Hf2PbGeO8 (Cmmm)

This crystal was modelled from Hf2SnGeO8 (Cmmm; itself made from SnO2 by substitution) by replacing Sn by Pb.

We optimised the atoms and lattice with plane-wave r2SCAN in our DFT code, keeping the symmetry. We then ran the hybrid HSE06 (VASP) on the result.

Computing times, on virtual CPUs of a shared AMD EPYC server
Method | k-points | One run
r2SCAN (our DFT code) | 6×6×4 | 44 s on 1 CPU
r2SCAN+rVV10 (VASP) | 6×6×4 | not given
MGGAC (VASP) | 6×6×4 | not given
HSE06 (VASP) | 3×3×3 | not given
DD-PBE0 (VASP) | 3×3×3 | not given
One run is the wall time to compute the 12-atom cell from scratch, at fixed geometry with those k-points, plus any analysis of its bands, orbitals and charges, which differs between methods. One run of DD-PBE0 (VASP) leaves out the run for its permittivity.

Spin-orbit coupling is left out of the properties listed below, though the crystal holds Pb. For the thermal conductivity, force constants were fitted to randomly displaced supercells, with k-meshes of their own, for the phonons' Boltzmann equation with three-phonon, four-phonon and isotope scattering. The crystal is perfect, ordered and at its 0 K volume, and conduction and scattering by electrons are left out. With r2SCAN or PBEsol, half of about 90 measured crystals came within a fifth and nine in ten within a factor of 2, not counting the softest and most anharmonic, for which no value is given. A random alloy can conduct several times less than an ordered one, and tens of times less if its masses differ widely. A learned potential lacks long-range dipole forces, and is typically 10 to 25% from DFT.

The crystal is orthorhombic (Cmmm). Its primitive cell in POSCAR format:
Hf2PbGeO8
1.0
3.3735 -3.3636 0
3.3735 3.3636 0
0 0 6.3694
O Ge Pb Hf
8 1 1 2
Direct
0.1906 0.1906 0.2789
0.8094 0.8094 0.2789
0.6862 0.3138 0
0.3138 0.6862 0
0.1906 0.1906 0.7211
0.8094 0.8094 0.7211
0.7087 0.2913 0.5
0.2913 0.7087 0.5
0 0 0.5
0 0 0
0.5 0.5 0.2602
0.5 0.5 0.7398

At 0 K, r2SCAN finds no imaginary vibration at the zone centre.

Band gap (eV): r2SCAN gives 1.47, HSE06 gives 2.51
Formation energy (eV/atom): r2SCAN gives −2.531
Volume per atom (Å³): r2SCAN gives 12.05
Mean lattice thermal conductivity at 300 K (W/(m K)): r2SCAN gives 14.3

In r2SCAN the gap is direct; the valence edge is mainly O p. Local-orbital LDA in the program SIESTA disagrees on the band gap, giving 0.69 eV.